Relaxed structures from a DFT study of interstitial Fe in ZrO2 (P21/c)

They can include metastable forms and reference structures, such as a clean host or a free molecule. Learned potentials proposed many of the starting structures, and made any amorphous part.

A periodic cell (FeO48Zr24, charge +1, atomic moments summing to 3 μB), relaxed in r2SCAN:
73
Lattice="6.0144 -5.2253 -5.2696 6.0144 5.2253 -5.2696 3.4302 0 10.5104" pbc="T T T"
O 8.57 0.855 -7.086
Zr 10.325 -0.191 -6.786
Zr 7.411 2.386 -6.401
Zr 7.185 -2.816 -6.24
O 9.019 -1.702 -6.05
O 10.942 1.268 -5.355
O 11.398 -1.272 -5.167
O 6.356 4.001 -5.212
O 6.214 -1.263 -5.099
O 8.071 -3.449 -4.403
O 8.093 1.762 -4.431
Zr 9.829 -2.394 -4.142
Zr 9.841 2.832 -4.137
Zr 6.935 0.22 -3.713
Zr 12.071 0.223 -3.733
O 8.656 -0.858 -3.444
O 5.34 -3.877 -2.702
O 10.49 1.346 -2.739
O 5.296 1.357 -2.739
O 5.829 -1.345 -2.492
O 10.977 -1.344 -2.517
Fe 3.146 2.555 -2.537
O 5.892 3.904 -2.55
O 7.682 -4.349 -1.787
O 7.649 0.864 -1.807
O 12.816 0.868 -1.819
O 2.5 0.855 -1.728
Zr 14.562 -0.207 -1.568
Zr 4.285 -0.245 -1.484
Zr 9.405 -0.212 -1.52
Zr 6.505 -2.825 -1.079
Zr 6.484 2.408 -1.099
O 3.114 -1.771 -0.814
O 8.237 -1.737 -0.803
O 8.228 3.478 -0.827
O 4.892 1.28 -0.1
O 10.059 1.267 -0.117
O 5.41 -1.263 0.138
O 10.568 -1.272 0.124
O 7.247 -3.475 0.837
O 7.23 1.747 0.816
O 12.371 1.74 0.827
Zr 8.972 -2.389 1.117
Zr 8.968 2.827 1.093
Zr 6.053 0.228 1.538
Zr 11.192 0.225 1.518
Zr 0.921 0.223 1.567
O 7.791 -0.859 1.822
O 12.945 -0.931 1.807
O 2.667 -0.847 1.819
O 7.79 4.358 1.797
O 9.604 -3.888 2.549
O 9.648 1.343 2.504
O 4.481 1.357 2.54
O 10.129 3.878 2.711
O 4.975 -1.341 2.762
O 10.106 -1.34 2.765
O 6.808 0.887 3.459
Zr 8.518 -0.212 3.731
Zr 3.399 -0.214 3.752
Zr 5.625 -2.832 4.16
Zr 5.622 2.406 4.169
O 7.386 3.484 4.416
O 7.362 -1.748 4.458
O 9.254 1.269 5.111
O 9.12 -3.982 5.203
O 4.075 1.279 5.186
O 4.534 -1.262 5.378
O 6.455 1.723 6.092
Zr 8.292 2.831 6.206
Zr 8.067 -2.389 6.408
Zr 5.164 0.198 6.804
O 6.904 -0.865 7.108

A periodic cell (FeO48Zr24, atomic moments summing to 2.1 μB), relaxed in r2SCAN:
73
Lattice="6.0144 -5.2253 -5.2696 6.0144 5.2253 -5.2696 3.4302 0 10.5104" pbc="T T T"
O 8.488 0.868 -7.047
Zr 10.225 -0.213 -6.806
Zr 7.322 -2.827 -6.362
Zr 7.294 2.381 -6.334
O 9.059 -1.752 -6.094
O 10.897 1.272 -5.406
O 6.23 -1.279 -5.136
O 11.359 -1.253 -5.145
O 6.229 3.948 -5.132
O 8.07 -3.481 -4.44
O 8.059 1.732 -4.436
Zr 9.793 -2.399 -4.157
Zr 9.792 2.83 -4.165
Zr 12.041 0.239 -3.794
Zr 6.88 0.211 -3.716
O 8.634 -0.87 -3.444
O 5.297 -3.884 -2.752
O 10.461 1.333 -2.782
O 5.292 1.348 -2.732
O 11.003 -1.359 -2.484
O 5.792 -1.344 -2.513
O 5.774 3.879 -2.511
O 7.625 -4.354 -1.818
O 2.473 0.86 -1.799
O 7.621 0.895 -1.809
O 12.894 0.95 -1.842
Zr 14.635 -0.211 -1.587
Zr 4.203 -0.223 -1.521
Zr 9.384 -0.176 -1.526
Zr 6.463 -2.819 -1.119
Zr 6.433 2.39 -1.087
Zr 11.533 2.353 -1.054
O 3.024 -1.747 -0.813
O 8.201 -1.745 -0.823
Fe 12.022 -0.39 -0.771
O 8.141 3.5 -0.798
O 4.855 1.258 -0.111
O 9.854 1.341 -0.033
O 5.357 -1.277 0.11
O 10.526 -1.265 0.112
O 7.2 -3.465 0.81
O 7.136 1.774 0.867
O 12.317 1.791 0.868
Zr 8.929 -2.389 1.084
Zr 8.899 2.833 1.129
Zr 0.863 0.221 1.538
Zr 6.011 0.186 1.525
Zr 11.102 0.255 1.585
O 12.891 -0.864 1.746
O 2.577 -0.887 1.819
O 7.755 -0.877 1.803
O 7.769 4.42 1.799
O 9.626 -3.876 2.493
O 4.425 1.323 2.512
O 9.537 1.368 2.584
O 4.895 -1.37 2.743
O 10.068 -1.35 2.748
O 10.135 3.869 2.719
O 6.738 0.772 3.46
Zr 3.329 -0.25 3.74
Zr 8.488 -0.257 3.754
Zr 5.577 2.267 4.139
O 7.411 3.385 4.325
O 7.312 -1.774 4.448
O 9.189 -3.964 5.137
O 3.986 1.239 5.153
O 9.15 1.246 5.177
O 4.477 -1.266 5.377
O 6.332 1.753 6.07
Zr 8.059 -2.4 6.352
Zr 8.084 2.813 6.371
Zr 5.169 0.205 6.775
O 6.915 -0.844 7.059

A periodic cell (FeO48Zr24, atomic moments summing to 2.2 μB), relaxed in r2SCAN:
73
Lattice="6.0144 -5.2253 -5.2696 6.0144 5.2253 -5.2696 3.4302 0 10.5104" pbc="T T T"
O 8.461 0.8 -7.016
Zr 10.225 -0.26 -6.757
Zr 7.355 -2.878 -6.398
Zr 7.336 2.386 -6.361
O 9.098 -1.836 -6.101
O 10.833 1.205 -5.283
O 11.465 -1.276 -5.17
O 6.218 3.943 -5.157
O 6.32 -1.311 -5.108
O 8.196 -3.611 -4.515
O 8.037 1.818 -4.413
Zr 9.927 -2.461 -4.203
Zr 4.719 -2.457 -4.125
Zr 9.784 2.835 -4.11
Zr 6.835 -5 -3.7
Zr 12.033 0.181 -3.695
Zr 6.899 0.277 -3.743
O 8.719 -0.767 -3.56
Fe 7.583 -2.369 -3.106
O 5.317 1.344 -2.732
O 10.48 1.343 -2.699
O 5.175 -3.965 -2.643
O 5.884 -1.374 -2.501
O 10.983 -1.364 -2.504
O 5.812 3.861 -2.518
O 7.686 -4.253 -1.874
O 2.517 0.818 -1.813
O 7.67 0.858 -1.819
O 12.819 0.853 -1.8
Zr 14.545 -0.251 -1.542
Zr 4.242 -0.244 -1.526
Zr 9.404 -0.227 -1.52
Zr 6.493 2.387 -1.111
Zr 6.352 -2.881 -0.965
O 8.163 -1.756 -0.872
O 3.074 -1.781 -0.811
O 8.217 3.496 -0.815
O 4.955 1.225 -0.128
O 10.054 1.245 -0.108
O 10.515 -1.292 0.107
O 5.358 -1.296 0.155
O 7.231 -3.543 0.838
O 7.246 1.721 0.813
O 12.381 1.711 0.835
Zr 8.97 -2.438 1.082
Zr 8.967 2.817 1.106
Zr 6.084 0.188 1.534
Zr 11.195 0.196 1.534
O 2.6 -0.869 1.847
O 7.792 -0.92 1.809
O 12.905 -0.915 1.816
O 7.771 4.317 1.832
O 9.641 -3.916 2.494
O 4.54 1.302 2.515
O 9.614 1.324 2.51
O 10.104 -1.389 2.738
O 10.12 3.859 2.735
O 4.95 -1.357 2.772
O 6.834 0.843 3.453
Zr 8.548 -0.256 3.74
Zr 3.379 -0.219 3.724
Zr 5.63 -2.846 4.187
Zr 5.626 2.36 4.156
O 7.335 3.467 4.447
O 7.381 -1.769 4.464
O 9.196 -3.976 5.138
O 4.035 1.249 5.137
O 9.182 1.24 5.14
O 4.535 -1.291 5.385
O 6.364 1.712 6.074
Zr 8.091 2.824 6.363
Zr 5.211 0.177 6.778
O 6.966 -0.894 7.076

A periodic cell (FeO96Zr48, charge +2, atomic moments summing to 2 μB), relaxed in r2SCAN:
145
Lattice="-4.2916 10.4506 -5.2504 -4.2916 -10.4506 -5.2504 -6.8758 0 10.5295" pbc="T T T"
Zr -7.911 0.212 -8.845
O -8.819 -1.336 -7.728
O -6.926 -4.346 -7.066
O -6.971 0.87 -7.058
Zr -10.412 -0.216 -6.717
Zr -8.111 -2.831 -6.339
Zr -8.128 2.425 -6.323
O -6.369 -1.736 -6.117
O -6.378 3.485 -6.064
O -4.529 -3.959 -5.37
O -4.536 1.268 -5.377
O -4.535 6.491 -5.362
O -4.563 -9.165 -5.32
O -9.686 1.268 -5.342
O -9.206 -1.267 -5.141
O -7.356 -3.471 -4.433
O -7.343 1.761 -4.429
O -7.372 6.966 -4.427
Zr -10.764 -2.423 -4.159
Zr -5.611 -2.398 -4.16
Zr -5.667 -7.593 -4.142
Zr -5.612 2.847 -4.141
Zr -5.667 8.045 -4.137
Zr -8.481 0.217 -3.766
Zr -8.547 -5.005 -3.722
Zr -3.392 -5.004 -3.721
Zr -3.387 0.216 -3.725
Zr -8.547 5.439 -3.71
Zr -3.385 5.446 -3.728
O -6.766 -0.856 -3.467
O -6.814 -6.074 -3.436
O -11.919 -0.867 -3.426
O -6.808 4.358 -3.436
O -10.073 1.337 -2.754
O -5.062 -9.057 -2.678
O -10.119 -3.89 -2.723
O -4.965 -3.879 -2.739
O -4.956 1.35 -2.738
O -4.958 6.58 -2.735
O -9.538 -1.392 -2.554
O -4.482 -6.56 -2.51
O -4.466 -1.347 -2.513
O -9.642 3.872 -2.498
O -4.473 3.892 -2.509
O -7.787 -4.375 -1.797
O -2.633 -4.358 -1.813
O -7.791 0.847 -1.8
O -2.632 0.88 -1.801
O -7.792 6.093 -1.796
O -12.894 0.837 -1.679
Zr -10.98 -0.21 -1.636
Zr -6.054 -5.445 -1.51
Zr -6.043 -0.221 -1.518
Zr -6.052 5.012 -1.522
Zr -8.933 -2.856 -1.09
Zr -3.827 -2.834 -1.104
Zr -8.933 2.407 -1.096
Zr -3.832 2.398 -1.096
Zr -8.989 7.605 -1.092
O -7.245 -6.978 -0.799
O -7.217 -1.755 -0.818
O -2.085 -1.75 -0.817
O -12.425 -1.632 -0.775
O -7.227 3.486 -0.805
O -2.095 3.494 -0.814
O -7.258 8.691 -0.804
O -5.396 -3.961 -0.106
O -10.554 -3.947 -0.093
O -10.525 1.271 -0.122
O -5.404 1.268 -0.105
O -10.555 6.492 -0.09
O -5.396 6.494 -0.106
Fe -12.887 -0.001 0.021
O -10.071 -6.49 0.138
O -4.913 -6.494 0.124
O -10.037 -1.285 0.088
O -4.904 -1.268 0.123
O -10.066 3.961 0.13
O -4.911 3.962 0.124
O -13.352 -3.471 0.83
O -8.213 -3.493 0.832
O -13.342 1.63 0.819
O -8.221 1.751 0.836
O -3.091 1.756 0.836
O -8.222 6.967 0.832
O -8.231 -8.713 0.885
Zr -6.49 -7.618 1.107
Zr -11.582 -2.462 1.129
Zr -6.477 -2.397 1.114
Zr -6.481 2.835 1.122
Zr -11.591 2.859 1.125
Zr -9.386 -5.015 1.544
Zr -9.387 0.216 1.529
Zr -4.266 0.221 1.537
Zr -9.396 5.456 1.543
O -12.874 -0.837 1.725
O -7.673 -6.104 1.833
O -7.676 -0.879 1.819
O -2.517 -0.845 1.818
O -12.841 4.308 1.836
O -7.674 4.359 1.831
O -10.968 -3.891 2.538
O -5.835 -3.891 2.527
O -10.991 1.343 2.516
O -5.843 1.348 2.531
O -10.988 6.566 2.54
O -10.546 -1.347 2.733
O -10.508 -6.558 2.759
O -5.353 -1.35 2.755
O -10.489 3.886 2.757
O -5.344 3.88 2.758
O -10.485 9.108 2.781
O -8.656 -4.36 3.469
O -8.668 0.86 3.456
O -3.543 0.856 3.486
O -8.636 6.141 3.462
Zr -6.923 -5.446 3.746
Zr -6.921 -0.215 3.743
Zr -6.917 5.005 3.739
Zr -12.091 -5.435 3.754
Zr -12.071 -0.185 3.753
Zr -12.08 4.995 3.754
Zr -9.894 -7.987 4.168
Zr -9.83 -2.825 4.176
Zr -9.827 2.396 4.17
Zr -4.698 2.399 4.179
Zr -9.885 7.592 4.172
O -8.123 -6.979 4.467
O -8.102 -1.741 4.456
O -8.099 3.484 4.453
O -6.261 1.26 5.172
O -10.922 -6.503 5.39
O -10.924 -1.259 5.376
O -5.772 -1.268 5.395
O -10.921 3.96 5.387
O -10.947 9.181 5.419
O -9.085 -3.483 6.095
O -9.083 1.741 6.091
Zr -7.358 -2.395 6.378
Zr -7.354 2.826 6.372
Zr -5.112 0.186 6.794
O -8.517 -0.859 7.092
O -8.529 4.36 7.078
O -6.637 1.349 7.815
Zr -7.796 -0.215 9.019

A periodic cell (FeO96Zr48, charge +4, atomic moments summing to 3.8 μB), relaxed in r2SCAN:
145
Lattice="-4.2916 10.4506 -5.2504 -4.2916 -10.4506 -5.2504 -6.8758 0 10.5295" pbc="T T T"
Zr -7.986 0.215 -8.822
O -8.809 -1.331 -7.739
O -6.918 -4.34 -7.076
O -6.975 0.863 -7.08
Zr -10.429 -0.212 -6.708
Zr -8.088 -2.823 -6.345
Zr -8.111 2.445 -6.325
O -6.35 -1.729 -6.158
O -6.356 3.484 -6.073
O -4.524 -3.956 -5.371
O -4.526 1.276 -5.361
O -4.503 6.52 -5.368
O -4.545 -9.148 -5.315
O -9.667 1.27 -5.342
O -9.2 -1.266 -5.167
O -7.35 -3.461 -4.438
O -7.324 1.779 -4.434
O -7.364 6.975 -4.422
Zr -5.68 -7.589 -4.159
Zr -10.741 -2.471 -4.201
Zr -5.592 -2.406 -4.169
Zr -5.584 2.859 -4.142
Zr -5.669 8.045 -4.145
Zr -8.426 0.216 -3.809
Zr -8.536 -5.019 -3.73
Zr -3.391 -4.997 -3.721
Zr -3.377 0.219 -3.719
Zr -8.537 5.433 -3.717
Zr -3.367 5.461 -3.735
O -6.722 -0.832 -3.504
O -6.8 -6.07 -3.449
O -11.915 -0.913 -3.392
O -6.79 4.367 -3.449
O -5.079 -9.053 -2.675
O -10.107 -3.908 -2.725
O -4.957 -3.879 -2.741
O -10.071 1.322 -2.744
O -4.949 1.358 -2.729
O -4.949 6.587 -2.74
O -9.464 -1.442 -2.613
O -4.468 -6.563 -2.527
O -4.451 -1.347 -2.517
O -9.632 3.86 -2.507
O -4.453 3.905 -2.519
O -7.777 -4.414 -1.799
O -2.626 -4.354 -1.813
Zr -10.851 -0.29 -1.756
O -7.82 0.804 -1.8
O -2.62 0.885 -1.801
O -7.785 6.081 -1.799
O -12.924 0.81 -1.595
Zr -6.036 -5.452 -1.516
Zr -6.029 -0.225 -1.523
Zr -6.036 5.022 -1.542
Zr -8.883 -2.889 -1.086
Zr -3.817 -2.827 -1.108
Zr -8.898 2.422 -1.115
Zr -3.835 2.4 -1.1
Zr -8.989 7.59 -1.101
O -7.236 -6.994 -0.799
O -7.181 -1.782 -0.837
O -2.055 -1.754 -0.822
O -7.218 3.449 -0.849
O -2.091 3.497 -0.827
O -7.258 8.683 -0.807
O -12.403 -1.476 -0.711
O -10.544 -3.954 -0.089
O -5.378 -3.966 -0.108
O -5.419 1.264 -0.106
O -10.544 6.467 -0.084
O -5.378 6.49 -0.117
O -10.771 1.093 -0.05
O -10.055 -6.495 0.128
O -4.904 -6.499 0.114
O -9.988 -1.332 0.054
O -4.888 -1.267 0.118
Fe -12.662 0.162 0.073
O -10.06 3.917 0.128
O -4.936 3.952 0.117
O -8.187 -3.516 0.828
O -13.331 -3.409 0.828
O -13.366 1.628 0.835
O -8.318 1.755 0.806
O -3.099 1.763 0.831
O -8.205 6.952 0.813
O -8.215 -8.749 0.905
Zr -6.487 -7.626 1.095
Zr -11.532 -2.502 1.122
Zr -6.452 -2.41 1.109
Zr -6.492 2.818 1.118
Zr -11.568 2.906 1.169
Zr -9.365 -5.029 1.544
Zr -4.265 0.218 1.53
Zr -9.382 5.466 1.549
Zr -9.379 0.175 1.562
O -12.793 -0.718 1.651
O -7.671 -6.126 1.842
O -7.669 -0.89 1.812
O -2.494 -0.826 1.811
O -12.837 4.31 1.84
O -7.678 4.346 1.822
O -10.946 -3.89 2.54
O -5.828 -3.906 2.527
O -5.857 1.341 2.52
O -10.987 1.373 2.547
O -10.973 6.578 2.549
O -10.51 -6.55 2.748
O -5.344 -1.36 2.747
O -10.563 -1.345 2.722
O -5.344 3.864 2.742
O -10.471 3.912 2.76
O -10.463 9.115 2.78
O -8.646 -4.375 3.473
O -8.664 0.845 3.457
O -3.56 0.844 3.492
O -8.599 6.195 3.455
Zr -6.919 -5.457 3.742
Zr -12.094 -5.42 3.745
Zr -6.908 -0.226 3.74
Zr -6.903 5.003 3.728
Zr -12.052 -0.153 3.784
Zr -12.072 5.014 3.761
Zr -9.915 -7.928 4.158
Zr -9.816 -2.832 4.181
Zr -9.812 2.404 4.176
Zr -4.699 2.399 4.174
Zr -9.877 7.614 4.168
O -8.087 3.484 4.441
O -8.119 -7.003 4.484
O -8.091 -1.752 4.45
O -6.254 1.253 5.171
O -10.918 -6.494 5.378
O -10.909 -1.252 5.37
O -5.763 -1.276 5.391
O -10.907 3.98 5.382
O -10.906 9.228 5.413
O -9.08 -3.48 6.096
O -9.072 1.751 6.091
Zr -7.357 -2.4 6.376
Zr -7.35 2.835 6.359
Zr -5.128 0.169 6.771
O -8.496 -0.848 7.088
O -8.511 4.388 7.058
O -6.602 1.356 7.812
Zr -7.79 -0.204 9.012

A periodic cell (FeO96Zr48, atomic moments summing to 2.1 μB), relaxed in r2SCAN:
145
Lattice="-4.2916 10.4506 -5.2504 -4.2916 -10.4506 -5.2504 -6.8758 0 10.5295" pbc="T T T"
Zr -7.791 0.196 -8.933
O -8.819 -1.357 -7.752
O -6.923 -4.356 -7.065
O -6.967 0.835 -7.029
Zr -10.375 -0.217 -6.759
Zr -8.116 -2.842 -6.357
Zr -8.112 2.397 -6.354
O -6.368 3.479 -6.087
O -6.39 -1.754 -6.049
O -4.549 -9.183 -5.378
O -4.54 -3.956 -5.367
O -9.684 1.263 -5.36
O -4.534 1.264 -5.379
O -4.53 6.499 -5.363
O -9.204 -1.272 -5.159
O -7.371 -3.494 -4.428
O -7.349 1.752 -4.437
O -7.373 6.96 -4.425
Zr -5.627 -7.619 -4.158
Zr -10.758 -2.423 -4.172
Zr -5.615 2.836 -4.156
Zr -5.633 -2.408 -4.14
Zr -5.652 8.045 -4.145
Zr -8.514 0.213 -3.755
Zr -8.543 -5.033 -3.727
Zr -3.401 -4.994 -3.727
Zr -3.392 0.214 -3.728
Zr -8.549 5.433 -3.722
Zr -3.372 5.453 -3.737
O -6.789 -0.861 -3.458
O -6.808 4.351 -3.45
O -6.805 -6.11 -3.449
O -11.965 -0.907 -3.45
O -10.091 1.331 -2.751
O -5.024 -9.085 -2.713
O -10.117 -3.909 -2.745
O -4.974 -3.889 -2.735
O -4.964 1.344 -2.744
O -4.962 6.559 -2.746
O -9.576 -1.396 -2.58
O -4.474 -6.569 -2.517
O -4.481 -1.35 -2.508
O -9.636 3.868 -2.506
O -4.48 3.877 -2.514
O -7.781 -4.403 -1.811
O -2.649 -4.351 -1.794
O -7.793 0.852 -1.808
O -2.641 0.868 -1.812
O -7.795 6.087 -1.802
O -12.916 0.874 -1.742
Zr -11.113 -0.254 -1.62
Zr -6.053 -5.465 -1.52
Zr -6.055 -0.227 -1.521
Zr -6.059 4.997 -1.532
Zr -8.949 -2.864 -1.118
Zr -3.836 -2.834 -1.095
Zr -8.968 2.384 -1.09
Zr -3.824 2.392 -1.101
Zr -8.984 7.618 -1.097
O -7.243 -6.987 -0.808
O -7.196 -1.786 -0.842
O -12.409 -1.673 -0.763
O -2.107 -1.748 -0.82
O -7.244 3.467 -0.825
O -2.089 3.483 -0.828
O -7.244 8.691 -0.823
O -10.537 -3.98 -0.107
O -5.396 -3.979 -0.108
O -10.595 1.26 -0.117
O -5.404 1.261 -0.111
O -10.556 6.502 -0.099
O -5.391 6.479 -0.124
O -9.916 -1.346 0.036
O -10.071 -6.509 0.132
O -4.914 -6.509 0.119
O -4.912 -1.271 0.127
O -4.926 3.943 0.114
O -10.047 3.985 0.117
Fe -12.188 0.312 0.648
O -8.226 -8.728 0.842
O -13.349 -3.498 0.821
O -8.199 -3.526 0.813
O -8.251 1.734 0.817
O -3.074 1.74 0.818
O -8.214 6.96 0.815
O -13.457 1.853 0.952
Zr -6.491 -7.631 1.107
Zr -11.578 -2.377 1.091
Zr -6.493 -2.405 1.106
Zr -6.512 2.815 1.107
Zr -11.638 2.937 1.131
Zr -9.399 -5.019 1.537
Zr -9.451 0.17 1.517
Zr -4.261 0.218 1.528
Zr -9.395 5.466 1.541
O -7.671 -6.115 1.826
O -7.686 -0.906 1.821
O -2.528 -0.864 1.807
O -7.679 4.349 1.818
O -12.812 4.43 1.835
O -12.948 -0.985 1.904
O -10.957 -3.89 2.534
O -5.826 -3.89 2.522
O -11.062 1.341 2.485
O -5.847 1.335 2.519
O -10.971 6.58 2.541
O -5.351 3.861 2.747
O -10.492 -6.583 2.765
O -10.505 -1.353 2.779
O -5.354 -1.348 2.752
O -10.49 3.891 2.762
O -10.493 9.112 2.772
O -8.688 0.862 3.446
O -8.642 -4.357 3.461
O -3.527 0.858 3.458
O -8.63 6.121 3.453
Zr -12.067 -5.443 3.745
Zr -6.911 -5.442 3.732
Zr -6.939 -0.224 3.732
Zr -6.917 4.997 3.739
Zr -12.094 -0.238 3.789
Zr -12.074 5.027 3.762
Zr -9.848 -8.052 4.167
Zr -9.835 -2.842 4.173
Zr -9.835 2.389 4.161
Zr -4.696 2.383 4.165
Zr -9.824 7.629 4.19
O -8.106 3.476 4.449
O -8.107 -6.96 4.463
O -8.108 -1.743 4.456
O -6.268 1.258 5.154
O -10.925 -6.487 5.383
O -10.941 -1.271 5.396
O -5.778 -1.268 5.386
O -10.923 3.963 5.386
O -10.97 9.171 5.398
O -9.093 -3.47 6.099
O -9.087 1.739 6.084
Zr -7.351 -2.392 6.378
Zr -7.35 2.821 6.373
Zr -5.117 0.207 6.804
O -8.532 -0.868 7.082
O -8.524 4.349 7.077
O -6.677 1.338 7.788
Zr -7.789 -0.229 9.009

A periodic cell (FeO96Zr48, charge -2), relaxed in r2SCAN:
145
Lattice="-4.2916 10.4506 -5.2504 -4.2916 -10.4506 -5.2504 -6.8758 0 10.5295" pbc="T T T"
Zr -7.668 0.189 -8.994
O -8.804 -1.363 -7.761
O -6.925 -4.352 -7.067
O -6.954 0.84 -7.025
Zr -10.342 -0.219 -6.778
Zr -8.112 -2.83 -6.355
Zr -8.113 2.372 -6.357
O -6.375 3.47 -6.079
O -6.395 -1.747 -6.029
O -4.542 -9.177 -5.4
O -4.547 -3.953 -5.37
O -4.557 6.481 -5.369
O -9.696 1.257 -5.344
O -4.542 1.266 -5.337
O -9.205 -1.27 -5.143
O -7.37 -3.493 -4.426
O -7.374 1.748 -4.414
O -7.367 6.97 -4.42
Zr -5.61 -7.631 -4.157
Zr -5.626 2.818 -4.151
Zr -5.626 8.056 -4.154
Zr -10.781 -2.38 -4.132
Zr -5.64 -2.385 -4.149
Zr -8.542 -5.026 -3.732
Zr -3.407 -4.993 -3.726
Zr -8.565 0.209 -3.703
Zr -3.4 0.215 -3.732
Zr -8.543 5.432 -3.725
Zr -3.369 5.465 -3.745
O -6.802 -6.114 -3.458
O -11.982 -0.87 -3.462
O -6.802 4.36 -3.452
O -6.813 -0.862 -3.44
O -10.122 -3.905 -2.752
O -5.001 -9.094 -2.727
O -4.975 -3.878 -2.739
O -10.122 1.342 -2.698
O -4.969 1.341 -2.73
O -4.963 6.559 -2.748
O -4.472 -6.569 -2.515
O -9.629 -1.364 -2.54
O -4.486 -1.344 -2.511
O -9.628 3.871 -2.501
O -4.483 3.873 -2.513
O -12.937 0.945 -1.881
O -7.779 -4.4 -1.825
O -2.656 -4.351 -1.789
O -7.798 0.854 -1.787
O -2.643 0.861 -1.809
O -7.792 6.084 -1.797
Zr -6.055 -5.461 -1.526
Zr -11.29 -0.248 -1.456
Zr -6.064 -0.226 -1.517
Zr -6.056 4.996 -1.525
Zr -8.966 -2.848 -1.132
Zr -3.834 -2.831 -1.095
Zr -8.996 2.366 -1.064
Zr -3.816 2.391 -1.103
Zr -8.973 7.62 -1.093
O -12.296 -1.975 -0.988
O -7.184 -1.8 -0.852
O -7.234 -6.983 -0.819
O -2.106 -1.741 -0.825
O -7.248 3.458 -0.837
O -2.083 3.485 -0.835
O -7.237 8.699 -0.822
O -10.513 -3.999 -0.123
O -5.384 -3.981 -0.111
O -5.396 1.259 -0.112
O -10.554 6.498 -0.101
O -5.394 6.486 -0.122
O -10.652 1.276 -0.037
O -10.059 -6.515 0.126
O -4.915 -6.511 0.122
O -9.853 -1.358 0.05
O -4.907 -1.271 0.121
O -4.927 3.942 0.111
O -10.035 3.977 0.116
O -8.217 -8.713 0.799
O -13.372 -3.491 0.803
O -8.184 -3.534 0.801
O -8.25 1.726 0.818
O -3.068 1.741 0.815
O -8.222 6.97 0.832
O -13.437 1.894 0.909
Zr -11.581 -2.31 1.014
Fe -12.095 0.38 1.01
Zr -6.487 -7.635 1.119
Zr -6.495 -2.402 1.102
Zr -6.517 2.804 1.094
Zr -11.631 2.934 1.149
Zr -9.407 -5.001 1.527
Zr -4.254 0.215 1.524
Zr -9.395 5.45 1.539
Zr -9.479 0.159 1.55
O -7.669 -6.114 1.82
O -7.674 -0.919 1.825
O -2.521 -0.868 1.798
O -7.666 4.344 1.797
O -12.826 4.435 1.843
O -12.948 -1.064 1.952
O -10.959 -3.878 2.516
O -5.818 -3.887 2.516
O -5.835 1.332 2.51
O -10.982 6.583 2.531
O -10.996 1.41 2.59
O -5.33 -1.353 2.745
O -5.349 3.863 2.739
O -10.488 9.112 2.748
O -10.489 -6.579 2.758
O -10.448 -1.366 2.812
O -10.493 3.915 2.771
O -8.634 -4.354 3.45
O -3.508 0.857 3.444
O -8.657 0.864 3.469
O -8.682 6.012 3.459
Zr -12.063 -5.432 3.732
Zr -6.907 -5.441 3.727
Zr -12.07 -0.234 3.736
Zr -6.936 -0.234 3.719
Zr -6.918 4.994 3.735
Zr -12.083 5.015 3.765
Zr -4.683 2.385 4.148
Zr -9.831 -8.053 4.165
Zr -9.84 -2.849 4.162
Zr -9.836 2.391 4.184
Zr -9.83 7.594 4.156
O -8.09 3.461 4.443
O -8.095 -6.941 4.455
O -8.101 -1.755 4.453
O -6.259 1.259 5.136
O -10.934 -6.474 5.38
O -10.928 -1.275 5.398
O -5.777 -1.275 5.361
O -10.926 3.957 5.395
O -10.948 9.146 5.355
O -9.093 -3.472 6.103
O -9.083 1.739 6.097
Zr -7.349 -2.389 6.364
Zr -7.345 2.824 6.367
Zr -5.114 0.221 6.766
O -8.534 -0.87 7.075
O -8.524 4.351 7.071
O -6.704 1.34 7.765
Zr -7.772 -0.226 8.996
